Computed properties of Ag5InSnSb (Pmm2)

The starting structure is that of Ag3Sn (Pmmn), with 1/6 of the Ag replaced by In and 1/2 of the Sn replaced by Sb in one ordered arrangement.

How was it computed?
PBEsol: plane-wave DFT (Quantum ESPRESSO), gave the structure
PET-OMAD-S: machine-learned potential, relaxed for itself
PW91: plane-wave DFT (VASP), relaxed for itself

Computing times, on virtual CPUs of a shared server
Method | k-points | One run
PBEsol (Quantum ESPRESSO) | 7×6×7 | 2.4 min on 16 CPUs
PW91 (VASP) | 7×6×7 | not given
SCAN (VASP) | 7×6×7 | not given
PET-OMAD-S | n/a | under 1 s on 1 CPU
One run is the wall time to compute the 8-atom cell from scratch, at fixed geometry with those k-points, plus any analysis of its bands, orbitals and charges, which differs between methods.

The density of states is a broadened average over interpolated bands, and can be 20% or more from the value at the Fermi level itself.

Where are the atoms?
data_Ag5InSnSb
_symmetry_space_group_name_H-M 'Pmm2'
_symmetry_Int_Tables_number 25
_cell_length_a 4.845
_cell_length_b 6.175
_cell_length_c 5.179
_cell_angle_alpha 90
_cell_angle_beta 90
_cell_angle_gamma 90
loop_
_atom_site_label
_atom_site_fract_x
_atom_site_fract_y
_atom_site_fract_z
Ag1 0.5 0 0.3214
Ag2 0 0.2468 0.1643
Ag3 0.5 0.2425 0.8427
In1 0 0.5 0.691
Sn1 0.5 0.5 0.3172
Sb1 0 0 0.6564

What does the calculation predict?
Formation energy (eV/atom): PBEsol gives 0.031, PET-OMAD-S gives 0.028, PW91 gives 0.050
Volume per atom (Å³): PBEsol gives 19.37, PET-OMAD-S gives 19.52, PW91 gives 21.00
Density of states at E_F (states/eV per atom): PBEsol gives 0.31, PW91 gives 0.33
Highest phonon at Γ (cm⁻¹): PET-OMAD-S gives 144

It has no band gap in PBEsol.

What is known of its stability?
At 0 K, local-orbital LDA in the program SIESTA finds almost no stiffness against one strain. In PBEsol it is unstable against its elements.